InBiC3N6 (R3c)

This crystal was derived from Ga2C3N6 (R-3c) by replacing 50% of the Ga by In in an ordered pattern, then replacing Ga by Bi.

PBEsol: plane-wave DFT (our DFT code), gave the structure
HSE06@PBE: hybrid DFT (GPAW), at the PBEsol geometry
MACE-MPA-0: machine-learned potential, relaxed for itself
r2SCAN: meta-GGA DFT (our DFT code), relaxed for itself

Computing times, on virtual CPUs of a shared Intel Xeon (Granite Rapids) server
Method | k-points | One run
PBEsol (our DFT code) | 4×4×4 | 2.3 min on 1 CPU
r2SCAN (our DFT code) | 4×4×4 | 89 s on 1 CPU
HSE06@PBE (GPAW) | 2×2×2 | not given
MACE-MPA-0 | n/a | under 1 s on 1 CPU
One run is the wall time to compute the 22-atom cell from scratch, at fixed geometry with those k-points, plus any analysis of its bands, orbitals and charges, which differs between methods.

Spin-orbit coupling is left out of the properties listed below, though the crystal holds Bi. The formation energy's elemental references include diamond-cubic C. In PBEsol, the conduction edge lies off the points of symmetry and was only roughly located, which at times puts the electron mass 10% or more off.

Property | PBEsol | HSE06@PBE | MACE-MPA-0 | r2SCAN
Band gap (eV) | 2.60 | 3.59 | n/a | 3.00
Formation energy (eV/atom) | 0.117 | n/a | 0.032 | 0.064
Volume per atom (Å³) | 15.77 | n/a | 15.98 | 15.80
Bulk modulus (GPa) | n/a | n/a | 66 | n/a
Harmonic-mean electron mass (m_e) | 1.288 | n/a | n/a | 1.374
Harmonic-mean hole mass (m_e) | 2.36 | n/a | n/a | 2.44

In PBEsol the gap is indirect; the valence edge is mainly N p.

At 0 K, PBEsol finds no imaginary vibration at the zone centre. In PBEsol it is unstable against its elements.

data_InBiC3N6
_symmetry_space_group_name_H-M 'R3c'
_symmetry_Int_Tables_number 161
_cell_length_a 6.411
_cell_length_b 6.411
_cell_length_c 29.245
_cell_angle_alpha 90
_cell_angle_beta 90
_cell_angle_gamma 120
loop_
_atom_site_label
_atom_site_fract_x
_atom_site_fract_y
_atom_site_fract_z
C1 0.3079 0.0238 0.2503
N1 0.3456 0.0834 0.2098
N2 0.0411 0.302 0.2903
In1 0 0 0.3361
Bi1 0 0 0.1625

In has 6 N at 2.21 to 2.26 Å; Bi has 6 N at 2.43 to 2.44 Å.